Relaxed structures: BeZnSe2

One point defect at a time was put into BeZnSe2: Zn vacancy; Be-on-Zn antisite. The perfect cell has 36 atoms. Its lattice was held, and the atoms relaxed.

A neutral Zn vacancy in BeZnSe2 (P3m1), 36-atom cell, relaxed in PBEsol (VASP):
{"group": "R3m", "cell": {"a": 11.393, "c": 18.87}, "sites": [["Be", "9b", 0.2135, 0.1067, 0.666], ["Be", "9b", 0.2216, 0.4431, 0], ["Be", "9b", 0.2222, 0.4444, 0.6644], ["Se", "3a", 0, 0, 0.0368], ["Se", "3a", 0, 0, 0.3682], ["Se", "3a", 0, 0, 0.7057], ["Se", "9b", 0.1991, 0.0996, 0.8805], ["Se", "9b", 0.2216, 0.4431, 0.8817], ["Se", "9b", 0.2216, 0.4432, 0.2135], ["Se", "18c", 0, 0.332, 0.7018], ["Zn", "3a", 0, 0, 0.1642], ["Zn", "3a", 0, 0, 0.497], ["Zn", "18c", 0.0095, 0.3396, 0.4978]]}

A neutral Be-on-Zn antisite in BeZnSe2 (P3m1), 36-atom cell, relaxed in PBEsol (VASP):
{"group": "R3m", "cell": {"a": 11.393, "c": 18.87}, "sites": [["Be", "3a", 0, 0, 0.833], ["Be", "9b", 0.2199, 0.11, 0.997], ["Be", "9b", 0.2204, 0.1102, 0.6677], ["Be", "9b", 0.2222, 0.1111, 0.3323], ["Se", "3a", 0, 0, 0.0354], ["Se", "3a", 0, 0, 0.3688], ["Se", "3a", 0, 0, 0.7106], ["Se", "9b", 0.2083, 0.1041, 0.8778], ["Se", "9b", 0.2219, 0.1109, 0.549], ["Se", "9b", 0.2222, 0.4444, 0.8812], ["Se", "18c", 0.001, 0.3341, 0.7015], ["Zn", "3a", 0, 0, 0.1639], ["Zn", "3a", 0, 0, 0.4975], ["Zn", "18c", 0.0021, 0.3347, 0.4974]]}
